Relaxed structures: V3Pb

Biaxial strain was applied to V3Pb in the (0001) plane. Positive strain is tensile. The atoms and the rest of the lattice relaxed, so that the only stress is the imposed one.

V3Pb (P63/mmc), -1% biaxial strain in the (0001) plane, relaxed in r2SCAN (VASP):
{"group": "P6_3/mmc", "cell": {"a": 5.673, "c": 4.56}, "sites": [["Pb", "2c", "1/3", "2/3", 0.25], ["V", "6h", 0.1464, 0.2927, 0.75]]}

V3Pb (P63/mmc), -1% biaxial strain in the (0001) plane, relaxed in PBEsol (Quantum ESPRESSO):
{"group": "P6_3/mmc", "cell": {"a": 5.618, "c": 4.525}, "sites": [["Pb", "2c", "1/3", "2/3", 0.25], ["V", "6h", 0.1465, 0.2929, 0.75]]}

V3Pb (P63/mmc), -0.5% biaxial strain in the (0001) plane, relaxed in r2SCAN (VASP):
{"group": "P6_3/mmc", "cell": {"a": 5.701, "c": 4.543}, "sites": [["Pb", "2c", "1/3", "2/3", 0.25], ["V", "6h", 0.1459, 0.2918, 0.75]]}

V3Pb (P63/mmc), -0.5% biaxial strain in the (0001) plane, relaxed in PBEsol (Quantum ESPRESSO):
{"group": "P6_3/mmc", "cell": {"a": 5.646, "c": 4.508}, "sites": [["Pb", "2c", "1/3", "2/3", 0.25], ["V", "6h", 0.146, 0.2921, 0.75]]}

V3Pb (P63/mmc), +0.5% biaxial strain in the (0001) plane, relaxed in r2SCAN (VASP):
{"group": "P6_3/mmc", "cell": {"a": 5.759, "c": 4.512}, "sites": [["Pb", "2c", "1/3", "2/3", 0.25], ["V", "6h", 0.145, 0.29, 0.75]]}

V3Pb (P63/mmc), +0.5% biaxial strain in the (0001) plane, relaxed in PBEsol (Quantum ESPRESSO):
{"group": "P6_3/mmc", "cell": {"a": 5.703, "c": 4.475}, "sites": [["Pb", "2c", "1/3", "2/3", 0.25], ["V", "6h", 0.1451, 0.2903, 0.75]]}

V3Pb (P63/mmc), +1% biaxial strain in the (0001) plane, relaxed in r2SCAN (VASP):
{"group": "P6_3/mmc", "cell": {"a": 5.787, "c": 4.497}, "sites": [["Pb", "2c", "1/3", "2/3", 0.25], ["V", "6h", 0.1445, 0.2891, 0.75]]}

V3Pb (P63/mmc), +1% biaxial strain in the (0001) plane, relaxed in PBEsol (Quantum ESPRESSO):
{"group": "P6_3/mmc", "cell": {"a": 5.731, "c": 4.459}, "sites": [["Pb", "2c", "1/3", "2/3", 0.25], ["V", "6h", 0.1447, 0.2894, 0.75]]}

V3Pb (P63/mmc), +1% biaxial strain in the (0001) plane, other dimensions held, relaxed in r2SCAN (VASP):
{"group": "P6_3/mmc", "cell": {"a": 5.787, "c": 4.527}, "sites": [["Pb", "2c", "1/3", "2/3", 0.25], ["V", "6h", 0.1443, 0.2886, 0.75]]}

V3Pb (P63/mmc), +1% biaxial strain in the (0001) plane, other dimensions held, relaxed in PBEsol (Quantum ESPRESSO):
{"group": "P6_3/mmc", "cell": {"a": 5.731, "c": 4.491}, "sites": [["Pb", "2c", "1/3", "2/3", 0.25], ["V", "6h", 0.1444, 0.2888, 0.75]]}
